Relaxed structures: LaScO3

In LaScO3, every Sc atom was replaced by Fe or Y. Each began in the structure of LaScO3, and the atoms and the lattice relaxed within its symmetry.

LaFeO3 (P3m1), spin-polarized, unstable to distortion according to a learned potential, relaxed in PBEsol (Quantum ESPRESSO) (doubtful):
{"group": "P3m1", "cell": {"a": 3.675, "c": 5.643}, "sites": [["Fe", "1b", "1/3", "2/3", 0.7115], ["La", "1c", "2/3", "1/3", 0.1911], ["O", "1a", 0, 0, 0.0025], ["O", "1b", "1/3", "2/3", 0.3849], ["O", "1c", "2/3", "1/3", 0.7101]]}

LaFeO3 (P3m1), held on the lattice of LaScO3, spin-polarized, relaxed in PBEsol (Quantum ESPRESSO):
{"group": "P3m1", "cell": {"a": 3.68, "c": 5.786}, "sites": [["Fe", "1b", "1/3", "2/3", 0.7035], ["La", "1c", "2/3", "1/3", 0.1858], ["O", "1a", 0, 0, 0.0105], ["O", "1b", "1/3", "2/3", 0.3862], ["O", "1c", "2/3", "1/3", 0.7139]]}
